Tetragonal Ti2Ir3Al from first principles

This crystal was built from Ti2Ru3Al (P4/mmm) by replacing Ru by Ir.

Method
Our DFT code relaxed the cell in PBEsol, with our DFT code's soft PAW datasets, plane waves to 420 eV, Gaussian smearing of 0.1 eV. A copy was also relaxed with the hybrid HSE06 (our DFT code) and the machine-learned potential PET-OMat-S.

Computing times, on virtual CPUs of a shared Intel Xeon server
Method | k-points | One run
PBEsol (our DFT code) | 11×11×4 | 36 s on 1 CPU
r2SCAN (our DFT code) | 11×11×4 | 47 s on 1 CPU
MS-PBEl (VASP) | 11×11×4 | not given
HSE06 (our DFT code) | 9×9×3 | 1.7 min on 2 CPUs
HISS (our DFT code) | 9×9×3 | 1.7 min on 2 CPUs
RPA@PBEsol (VASP) | n/a | not given
PET-OMat-S | n/a | 1.2 s on 1 CPU
One run is the wall time to compute the 6-atom cell from scratch, at fixed geometry with those k-points, plus any analysis of its bands, orbitals and charges, which differs between methods. The RPA's time for a cell covers about twenty starts of its program, on the primitive cell and several k-meshes, which count as one run.

HSE06 tends to make a metal's bands too wide and its moments too large, so a GGA is often nearer to measurement. The density of states is a broadened average over interpolated bands, and can be 20% or more from the value at the Fermi level itself.

Structure
data_Ti2Ir3Al
_symmetry_space_group_name_H-M 'P4/mmm'
_symmetry_Int_Tables_number 123
_cell_length_a 2.903
_cell_length_b 2.903
_cell_length_c 10.11
_cell_angle_alpha 90
_cell_angle_beta 90
_cell_angle_gamma 90
loop_
_atom_site_label
_atom_site_fract_x
_atom_site_fract_y
_atom_site_fract_z
Al1 0 0 0.5
Ti1 0 0 0.1721
Ir1 0.5 0.5 0
Ir2 0.5 0.5 0.342

Stability
At 0 K, PBEsol finds no imaginary vibration at the zone centre. The RPA's numerical error is about 5 meV per atom in a crystal with a clear gap and 15 in one without (40 in a magnetic metal), or at times three times that, so it doesn't resolve smaller differences. In RPA@PBEsol (VASP), at the PBEsol geometry and so with some strain energy, this crystal's formation energy from the elements is −0.933 eV/atom.

Properties
Property | Method and value
Formation energy (eV/atom) | PBEsol gives −0.906, HSE06 gives −1.104, PET-OMat-S gives −0.920
Volume per atom (Å³) | PBEsol gives 14.20, HSE06 gives 14.29, PET-OMat-S gives 14.65
Bulk modulus (GPa) | PBEsol gives 248, HSE06 gives 255, PET-OMat-S gives 220
Density of states at E_F (states/eV per atom) | PBEsol gives 0.60, HSE06 gives 0.36
Shear modulus (GPa) | PBEsol gives 112, HSE06 gives 126, PET-OMat-S gives 87
Debye temperature from elasticity (K) | PBEsol gives 394, HSE06 gives 417, PET-OMat-S gives 350

It has no band gap in PBEsol, and the states at the Fermi level are mainly Ti d and Ir d. It has none in HSE06 or HISS either.